Crystal record: Mn9Co2ZnO16 (C2)

The starting structure is that of Mn9Zn3O16 (P-4m2), with the Zn on one of its sites replaced by Co.

VASP relaxed the atoms and the lattice in PBE+U, with PBE PAW potentials (O, Mn_pv, Co, Zn), a 520 eV cutoff, Gaussian smearing of 0.05 eV, U = 3.9 eV on Mn d, U = 3.32 eV on Co d and 4×4×3 k-points along the computed cell's own vectors. r2SCAN was run once at that geometry, with no U, from the same starting spins. The spins are collinear and spin–orbit coupling is left out, so no moment has an orbital part. An atom's moment is the part within a sphere round it, so the atoms' moments needn't add up to the cell's. In a test, such moments on V to Ni lay typically 0.2 to 0.4 μB from measured ordered moments. In a test, a search of spin orders like the one below ended with antiparallel spins for three in four known antiferromagnets, and with parallel ones for seven in eight ferromagnets.

Computing times, on virtual CPUs of a shared Intel Xeon server
Method | k-points | Work | Runs | Total CPU time
PBE+U (VASP) | 4×4×3 | 1 cell of 28 atoms, relaxed | 12 | 11 h
r2SCAN (VASP) | 4×4×3 | 1 cell of 28 atoms, fixed geometry | 1 | 1.7 h
A total includes any relaxation, mostly from another method's geometry, and further runs for band edges, spin states, other properties or references, whose cells and meshes can differ.

The relaxed crystal lies within 0.1 Å of the higher symmetry C222. In a test of crystals so near a higher symmetry, about one in twenty had stopped over 1 meV per atom short of its minimum. The PBE+U formation energy is against the pure elements, each relaxed by the same method but with no U on Mn or Co. It includes the fitted corrections of Wang et al. (2021) that the Materials Project uses: −0.687 eV for each O, −1.668 eV for each Mn and −1.638 eV for each Co. In a test on known compounds, such values lay typically 0.05 eV per atom from measured enthalpies, and over 0.18 in one case of ten. It doesn't show whether the crystal is stable against other compounds.

The crystal is monoclinic (C2). Its 28-atom cell in POSCAR format:
Mn9Co2ZnO16
1.0
5.8178 -0.0265 -0.0035
-0.0265 5.8178 0.0035
-0.0057 0.0057 9.4407
O Mn Co Zn
16 9 2 1
Direct
0.9993 0.2291 0.1203
0.5008 0.7272 0.6198
0.7792 0.498 0.8645
0.2736 0.9989 0.3715
0.2238 0.5002 0.8647
0.7263 0.0004 0.3715
0.9973 0.7736 0.1209
0.4992 0.2744 0.6207
0.9989 0.2736 0.6285
0.498 0.7792 0.1355
0.2291 0.9993 0.8797
0.7272 0.5008 0.3802
0.7736 0.9973 0.8791
0.2744 0.4992 0.3793
0.0004 0.7263 0.6285
0.5002 0.2238 0.1353
0.0013 0.2468 0.8711
0.5002 0.7495 0.376
0.7495 0.5002 0.624
0.2468 0.0013 0.1289
0.7493 0.0012 0.1273
0.2493 0.5003 0.6238
0.0012 0.7493 0.8727
0.5003 0.2493 0.3762
0.5018 0.5018 0
0.5001 0.9989 0.7489
0.9989 0.5001 0.2511
0.0001 0.0001 0.5

Spin moments in μB, in the same order of atoms:
PBE+U: 0.00 0.00 −0.04 −0.03 0.03 0.04 0.06 0.07 −0.03 −0.04 0.00 0.00 0.06 0.07 0.04 0.03 −3.87 −3.84 −3.84 −3.87 3.84 3.87 3.84 3.87 −4.55 2.70 2.70 0.00
r2SCAN: 0.00 0.00 −0.06 −0.05 0.03 0.05 0.08 0.09 −0.05 −0.06 0.00 0.00 0.08 0.09 0.05 0.03 −3.75 −3.71 −3.71 −3.75 3.70 3.73 3.70 3.73 −4.42 2.63 2.63 0.00

Property | Method and value
Net spin moment of the 28-atom cell | PBE+U gives 1.00 μB, r2SCAN gives 1.00 μB
Formation energy | PBE+U gives −1.932 eV/atom
Volume | PBE+U gives 11.41 Å³ per atom

In PBE+U the state given has antiparallel spins that don't cancel, and a gap at the computed k-points. Its spins started with sizes of 5 μB on Mn and 0.6 μB on Co. The crystal was first relaxed from a start with parallel spins, and two other patterns of signs were then tried at that geometry. The lower lay 38 meV per atom of Co or Mn below the first state, so it was relaxed in its turn and is the one given. The first had parallel spins, with a net moment of 43.00 μB for this cell. An order that wasn't tried may lie lower. The relaxation kept the symmetry of the atoms and their starting spins. Any distortions of under 0.02 Å were then averaged out. The crystal started in the space group P-4m2 and ended in C2. That change may belong to this one state at 0 K, and need not be seen in a sample.